Relaxed structures: CsAgF3

The amount of O in CsAgF3 was varied, by putting it in place of one F atom (5-fold site) in cells of 20 and 10 atoms. In each cell the atoms and the lattice relaxed.

CsAgF3 (I4/mcm), relaxed in PBE (Quantum ESPRESSO):
{"group": "I4/mcm", "cell": {"a": 6.54, "c": 8.79}, "sites": [["Ag", "4d", 0, 0.5, 0], ["Cs", "4a", 0, 0, 0.25], ["F", "4b", 0, 0.5, 0.25], ["F", "8h", 0.227, 0.273, 0]]}

O substituting for F (5-fold site) in CsAgF3 (I4/mcm), 8.33% O, relaxed in PBE (Quantum ESPRESSO):
20
Lattice="4.2771 0 -4.7108 4.2771 0 4.7108 0 -9.3967 0" pbc="T T T"
Cs 4.278 -7.01 -4.691
Cs 4.278 -2.387 -4.691
F 6.415 -7.326 -2.355
F 4.282 -4.698 -2.355
F 6.415 -2.07 -2.355
F 4.282 0 -2.355
Ag 6.412 0 -2.355
F 6.466 -4.698 -0.278
F 2.133 0 -0.281
Cs 4.278 -7.01 -0.02
Cs 4.278 -2.387 -0.02
F 2.189 -4.698 0.278
F 6.41 0 0.281
F 6.37 -6.784 2.355
Ag 2.246 -4.698 2.355
O 4.284 -4.698 2.355
Ag 6.321 -4.698 2.355
F 6.37 -2.613 2.355
F 4.259 0 2.355
Ag 6.406 0 2.355

O substituting for F (5-fold site) in CsAgF3 (I4/mcm), 16.7% O, relaxed in PBE (Quantum ESPRESSO):
{"group": "I-42m", "cell": {"a": 6.717, "c": 8.374}, "sites": [["Ag", "4e", 0, 0, 0.2402], ["Cs", "4c", 0, 0.5, 0], ["F", "2b", 0, 0, 0.5], ["F", "8i", 0.2175, 0.2175, 0.754], ["O", "2a", 0, 0, 0]]}
